YScPt (P-62m)

The starting structure is a calculated one from the Alexandria database (agm005643777).

The geometry is from r2SCAN (our DFT code, 500 eV cutoff) under symmetry constraints. Single-point runs followed with the hybrid HSE06 (our DFT code). Values from PBEsol (our DFT code) and the machine-learned potential PET-OMAD-S follow a separate relaxation.

Computing times, on virtual CPUs of a shared AMD EPYC server
Method | k-points | One run
r2SCAN (our DFT code) | 5×5×7 | 66 s on 1 CPU
r2SCAN (VASP) | 5×5×7 | not given
PBEsol (our DFT code) | 5×5×7 | 34 s on 1 CPU
r2SCAN+SOC (our DFT code) | 5×5×7 | 2.5 min on 1 CPU
SCAN+rVV10 (VASP) | 5×5×7 | not given
HSE06 (our DFT code) | 5×5×7 | 3.4 min on 6 CPUs
PET-OMAD-S | n/a | under 1 s on 1 CPU
One run is the wall time to compute the 9-atom cell from scratch, at fixed geometry with those k-points, plus any analysis of its bands, orbitals and charges, which differs between methods.

HSE06 tends to make a metal's bands too wide and its moments too large, so a GGA is often nearer to measurement. The density of states is a broadened average over interpolated bands, and can be 20% or more from the value at the Fermi level itself.

Property | r2SCAN | HSE06 | PBEsol | PET-OMAD-S
Formation energy (eV/atom) | −1.055 | n/a | −0.945 | −0.946
Volume per atom (Å³) | 22.57 | n/a | 21.88 | 21.82
Bulk modulus (GPa) | n/a | n/a | 96 | 92
Density of states at E_F (states/eV per atom) | 0.99 | 0.81 | 1.05 | n/a
Shear modulus (GPa) | n/a | n/a | 26 | 29
Debye temperature from elasticity (K) | n/a | n/a | 212 | 225
Highest phonon at Γ (cm⁻¹) | n/a | n/a | 268 | 264

It has no band gap in r2SCAN. It has none in HSE06 either.

At 0 K, PBEsol finds no imaginary vibration at the zone centre.

data_YScPt
_symmetry_space_group_name_H-M 'P-62m'
_symmetry_Int_Tables_number 189
_cell_length_a 7.101
_cell_length_b 7.101
_cell_length_c 4.652
_cell_angle_alpha 90
_cell_angle_beta 90
_cell_angle_gamma 120
loop_
_atom_site_label
_atom_site_fract_x
_atom_site_fract_y
_atom_site_fract_z
Sc1 0 0.7431 0.5
Y1 0 0.4108 0
Pt1 0 0 0
Pt2 0.3333 0.6667 0.5